Orthorhombic Ba3SrSi2O8 from first principles

This crystal was built from Ba2SnO4 (I4/mmm) by replacing 25% of the Ba by Sr in an ordered pattern, then replacing Sn by Si.

We optimised the atoms and lattice with plane-wave HSE06 in VASP, keeping the symmetry. We then ran LAK (VASP) on the result. For comparison we relaxed it with r2SCAN (VASP) and the machine-learned potential MACE-MPA-0.

Computing times, on virtual CPUs of a shared Intel Xeon server
Method | k-points | One run
HSE06 (VASP) | 3×3×3 | 5.3 min on 16 CPUs
r2SCAN (VASP) | 4×5×5 | 3.8 min on 2 CPUs
LAK (VASP) | 4×5×5 | 9.4 min on 1 CPU
TASK (VASP) | 4×5×5 | 5.3 min on 1 CPU
HSE06+BSE (VASP) | 4×4×4 | 13 min on 16 CPUs
MACE-MPA-0 | n/a | under 1 s on 1 CPU
One run is the wall time to compute the 14-atom cell from scratch, at fixed geometry with those k-points, plus any analysis of its bands, orbitals and charges, which differs between methods. Semilocal runs correct the energies, forces and stresses of HSE06 (VASP) for a coarse k-mesh, and a single run's time leaves them out. The time of a method with +BSE in its name includes its semilocal bands and screening, but not the run whose gap it borrows.

A machine-learned potential finds that this structure, once disturbed, distorts and gains at least 195 meV per atom. The HSE06 k-mesh is coarse, which can put its gap about 0.05 eV off.

data_Ba3SrSi2O8
_symmetry_space_group_name_H-M 'Amm2'
_symmetry_Int_Tables_number 38
_cell_length_a 5.411
_cell_length_b 5.41
_cell_length_c 12.893
_cell_angle_alpha 90
_cell_angle_beta 90
_cell_angle_gamma 90
loop_
_atom_site_label
_atom_site_fract_x
_atom_site_fract_y
_atom_site_fract_z
O1 0.2479 0.2511 0.0017
O2 0 0 0.864
O3 0.5 0 0.3667
O4 0.5 0 0.6369
O5 0 0 0.1369
Si1 0 0 0.0006
Si2 0.5 0 0.5013
Sr1 0 0 0.6316
Ba1 0.5 0 0.1459
Ba2 0.5 0 0.8557
Ba3 0 0 0.3536

Property | Method and value
Band gap (eV) | HSE06 gives 4.86, r2SCAN gives 3.71, LAK gives 3.86
Formation energy (eV/atom) | HSE06 gives −2.801, r2SCAN gives −2.969, MACE-MPA-0 gives −2.781
Volume per atom (Å³) | HSE06 gives 13.48, r2SCAN gives 13.55, MACE-MPA-0 gives 13.92
Harmonic-mean electron mass (m_e) | r2SCAN gives 0.540
Harmonic-mean hole mass (m_e) | r2SCAN gives 1.85

In HSE06 the gap is indirect. Excitons were added by the Bethe-Salpeter equation (HSE06+BSE, in VASP), on PBEsol bands moved rigidly to the gap of HSE06. The equation's k-mesh and limited bands can put its refractive index 5% off, or 10% near the absorption edge. HSE06's gap is often 1 to 3 eV too narrow in a wide-gap crystal, and about 1 eV in a thin film, which puts the excitons too low by as much, and an index up to 15% too high. In HSE06+BSE, the mean refractive index at 589 nm is 2.08.

At 0 K, MACE-MPA-0 finds it unstable, with imaginary vibration at the zone centre (down to 206i cm⁻¹).